Monoclinic Cd3PbS2Se2 from first principles

Cd3PbS2Se2 was derived from Cd3HgS2Se2 (Pm; itself made from CdS by substitution) by replacing Hg by Pb.

The geometry is from PBE (VASP, 450 eV cutoff) under symmetry constraints. Single-point runs followed with the hybrid HSE06@PBE (GPAW). Values from the machine-learned potential PET-OMat-S follow a separate relaxation.

Computing times, on virtual CPUs of a shared server
Method | k-points | One run
PBE (VASP) | 4×6×4 | not given
GLLB-SC (GPAW) | 4×6×4 | 3.1 min on 2 CPUs
HSE06@PBE (GPAW) | 2×4×2 | 2.6 min on 2 CPUs
PET-OMat-S | n/a | under 1 s on 1 CPU
One run is the wall time to compute the 8-atom cell from scratch, at fixed geometry with those k-points, plus any analysis of its bands, orbitals and charges, which differs between methods.

Spin-orbit coupling is left out of the properties listed below, though the crystal holds Pb. The formation energy's elemental references include the S8 molecule.

data_Cd3PbS2Se2
_symmetry_space_group_name_H-M 'Pm'
_symmetry_Int_Tables_number 6
_cell_length_a 7.12
_cell_length_b 4.37
_cell_length_c 7.802
_cell_angle_alpha 90
_cell_angle_beta 92.12
_cell_angle_gamma 90
loop_
_atom_site_label
_atom_site_fract_x
_atom_site_fract_y
_atom_site_fract_z
S1 0.6348 0.5 0.8037
S2 0.6285 0 0.3578
Se1 0.0894 0.5 0.1692
Se2 0.1331 0 0.6719
Cd1 0.9939 0.5 0.8266
Cd2 0.5137 0 0.6651
Cd3 0.9898 0 0.3469
Pb1 0.5089 0.5 0.1589

Pb has 3 S at 2.79 to 2.94 and 1 Se at 2.99 Å.

Property | Method and value
Band gap (eV) | PBE gives 0.77, HSE06@PBE gives 1.40
Formation energy (eV/atom) | PBE gives −0.551, PET-OMat-S gives −0.560
Volume per atom (Å³) | PBE gives 30.32, PET-OMat-S gives 30.39
Bulk modulus (GPa) | PET-OMat-S gives 42
Harmonic-mean electron mass (m_e) | PBE gives 0.181
Harmonic-mean hole mass (m_e) | PBE gives 0.89

In PBE the gap is indirect; the valence edge is mainly S p; the conduction edge is mainly Cd s and Se s.

At 0 K, PET-OMat-S finds no imaginary vibration in a supercell of 16 atoms.